Computed properties of Rh7Ga (Fm-3m)

The starting structure is a calculated one from the Alexandria database (agm003299740).

Method
We optimised the atoms and lattice with plane-wave r2SCAN in our DFT code, keeping the symmetry. We then ran the hybrid HSE06 (our DFT code) on the result. For comparison we relaxed it with PBEsol (our DFT code).

Computing times, on virtual CPUs of a shared AMD EPYC server
Method | k-points | One run
r2SCAN (our DFT code) | 9×9×9 | 29 s on 1 CPU
PBEsol (our DFT code) | 9×9×9 | 20 s on 1 CPU
OFR2 (VASP) | 9×9×9 | not given
r2SCAN+SOC (our DFT code) | 9×9×9 | 79 s on 1 CPU
HSE06 (our DFT code) | 7×7×7 | 36 s on 6 CPUs
HSEsol (our DFT code) | 7×7×7 | 36 s on 6 CPUs
RPA@r2SCAN (VASP) | n/a | not given
One run is the wall time to compute the 8-atom cell from scratch, at fixed geometry with those k-points, plus any analysis of its bands, orbitals and charges, which differs between methods. The RPA's time for a cell covers about twenty starts of its program, on the primitive cell and several k-meshes, which count as one run.

The resistivity is only the part that phonons cause in a perfect, ordered crystal, by the Boltzmann equation with harmonic phonons and no thermal expansion. In tests, half of 74 compounds measured 1.1 to 2 times r2SCAN's value, or 1.2 to 2.1 times PBEsol's, in part from their defects. A quarter measured more, carbides often several times as much, and a few about a third less than was computed. HSE06 tends to make a metal's bands too wide and its moments too large, so a GGA is often nearer to measurement. The density of states is a broadened average over interpolated bands, and can be 20% or more from the value at the Fermi level itself.

Structure
The crystal is cubic (Fm-3m). Its primitive cell in extended XYZ format, in Å:
8
Lattice="0 3.7992 3.7992 3.7992 0 3.7992 3.7992 3.7992 0" pbc="T T T"
Ga 3.799 3.799 3.799
Rh 0 0 0
Rh 0 1.9 1.9
Rh 1.9 3.799 1.9
Rh 3.799 1.9 1.9
Rh 1.9 0 1.9
Rh 1.9 1.9 3.799
Rh 1.9 1.9 0

Properties
Property | r2SCAN | HSE06 | PBEsol
Formation energy (eV/atom) | −0.181 | n/a | −0.171
Volume per atom (Å³) | 13.71 | n/a | 13.51
Resistivity from phonons at 300 K (mean over directions), in μΩ cm | 8.0 | n/a | 7.8
Bulk modulus (GPa) | n/a | n/a | 274
Density of states at E_F (states/eV per atom) | 1.00 | 0.82 | 1.02

It has no band gap in r2SCAN, and the states at the Fermi level are mainly Rh d. It has none in HSE06 or HSEsol either.

Stability
At 0 K, r2SCAN finds no imaginary vibration in a supercell of 64 atoms. The RPA's numerical error is about 5 meV per atom in a crystal with a clear gap and 15 in one without, or at times three times that, so it doesn't resolve smaller differences. In RPA@r2SCAN (VASP), at the r2SCAN geometry, this crystal's formation energy from the elements is −0.190 eV/atom.